Relaxed structures: WMo3O12

Biaxial strain was applied to WMo3O12 in the (001) plane. Positive strain is tensile. Indices refer to the conventional cell of the ordered crystal (Pm). The atoms and the rest of the lattice relaxed, so that the only stress is the imposed one.

WMo3O12 (Pm), -0.5% biaxial strain in the (001) plane, relaxed in rev-vdW-DF2 (VASP):
{"group": "Pm", "cell": {"a": 3.849, "b": 3.703, "c": 14.285, "beta": 90.13}, "sites": [["Mo", "1a", 0.5598, 0, 0.6044], ["Mo", "1a", 0.938, 0, 0.1034], ["Mo", "1b", 0.0626, 0.5, 0.8972], ["O", "1a", 0.0155, 0, 0.5867], ["O", "1a", 0.4821, 0, 0.0854], ["O", "1a", 0.4991, 0, 0.4343], ["O", "1a", 0.5287, 0, 0.7217], ["O", "1a", 0.9706, 0, 0.2207], ["O", "1a", 0.9966, 0, 0.934], ["O", "1b", 0.0038, 0.5, 0.0654], ["O", "1b", 0.0285, 0.5, 0.7796], ["O", "1b", 0.4711, 0.5, 0.2768], ["O", "1b", 0.4945, 0.5, 0.5658], ["O", "1b", 0.5184, 0.5, 0.9144], ["O", "1b", 0.9793, 0.5, 0.4139], ["W", "1b", 0.4511, 0.5, 0.3964]]}

WMo3O12 (Pm), -1.5% biaxial strain in the (001) plane, relaxed in rev-vdW-DF2 (VASP):
{"group": "Pm", "cell": {"a": 3.811, "b": 3.666, "c": 14.525, "beta": 90.17}, "sites": [["Mo", "1a", 0.5536, 0, 0.605], ["Mo", "1a", 0.9441, 0, 0.1039], ["Mo", "1b", 0.0572, 0.5, 0.8965], ["O", "1a", 0.0145, 0, 0.5861], ["O", "1a", 0.4829, 0, 0.0847], ["O", "1a", 0.5001, 0, 0.435], ["O", "1a", 0.5278, 0, 0.7204], ["O", "1a", 0.9718, 0, 0.2194], ["O", "1a", 0.9936, 0, 0.9342], ["O", "1b", 0.0071, 0.5, 0.0651], ["O", "1b", 0.0283, 0.5, 0.7807], ["O", "1b", 0.472, 0.5, 0.2782], ["O", "1b", 0.4913, 0.5, 0.5656], ["O", "1b", 0.5181, 0.5, 0.915], ["O", "1b", 0.98, 0.5, 0.4144], ["W", "1b", 0.4576, 0.5, 0.3958]]}

WMo3O12 (Pm), -1.5% biaxial strain in the (001) plane, other dimensions held, relaxed in rev-vdW-DF2 (VASP):
{"group": "Pm", "cell": {"a": 3.811, "b": 3.666, "c": 14.165, "beta": 90.11}, "sites": [["Mo", "1a", 0.5546, 0, 0.6068], ["Mo", "1a", 0.9429, 0, 0.1057], ["Mo", "1b", 0.0585, 0.5, 0.8948], ["O", "1a", 0.0151, 0, 0.5874], ["O", "1a", 0.4823, 0, 0.0861], ["O", "1a", 0.5, 0, 0.4338], ["O", "1a", 0.5279, 0, 0.7252], ["O", "1a", 0.9712, 0, 0.2241], ["O", "1a", 0.994, 0, 0.9331], ["O", "1b", 0.007, 0.5, 0.0662], ["O", "1b", 0.0289, 0.5, 0.7761], ["O", "1b", 0.4717, 0.5, 0.2734], ["O", "1b", 0.4913, 0.5, 0.5667], ["O", "1b", 0.519, 0.5, 0.9136], ["O", "1b", 0.9792, 0.5, 0.413], ["W", "1b", 0.4563, 0.5, 0.394]]}
